Fe2RuPb (Fm-3m)

This crystal was modelled from Fe2CoGa (Fm-3m) by replacing Co by Ru, then replacing Ga by Pb.

How was it computed?
We optimised the atoms and lattice with plane-wave PBEsol in VASP, keeping the symmetry. We then ran r2SCAN (VASP) and all-electron LDA (FLEUR) on the result. For comparison we relaxed it with the machine-learned potential SevenNet-l3i5.

Computing times, on virtual CPUs of a shared server
Method | k-points | One run
PBEsol (VASP) | 12×12×12 | not given
LDA (FLEUR) | 12×12×12 | 6.6 min on 1 CPU
r2SCAN (VASP) | 12×12×12 | not given
SevenNet-l3i5 | n/a | under 1 s on 1 CPU
One run is the wall time to compute the 4-atom cell from scratch, at fixed geometry with those k-points, plus any analysis of its bands, orbitals and charges, which differs between methods.

The density of states is a broadened average over interpolated bands, and can be 20% or more from the value at the Fermi level itself. The Fermi velocity is from interpolated bands, which at times puts it 10 to 20% too low. Bulk Fe2RuPb was computed with parallel spins. At its relaxed geometry under PBEsol, one antiparallel start ends about 55 meV per magnetic atom higher, and no other order was tried.

Where are the atoms?
The crystal is cubic (Fm-3m). Its primitive cell in extended XYZ format, in Å:
4
Lattice="0 3.0708 3.0708 3.0708 0 3.0708 3.0708 3.0708 0" pbc="T T T"
Fe 4.606 4.606 4.606
Fe 1.535 1.535 1.535
Ru 0 0 0
Pb 3.071 3.071 3.071

What is known of its stability?
At 0 K, SevenNet-l3i5 finds it unstable against strain. In PBEsol it is unstable against its elements.

What does the calculation predict?
Property | PBEsol | SevenNet-l3i5 | r2SCAN | LDA
Formation energy (eV/atom) | 0.545 | 0.539 | n/a | n/a
Spin moment per atom (μB) | 1.45 | n/a | 1.71 | 1.31
Volume per atom (Å³) | 14.48 | 15.38 | n/a | n/a
Density of states at E_F (states/eV per atom) | 1.17 | n/a | 0.89 | 1.34
Mean Fermi velocity (10⁵ m/s) | 2.9 | n/a | 3.5 | 2.4

It has no band gap in PBEsol, and the states at the Fermi level are mainly Fe d and Ru d.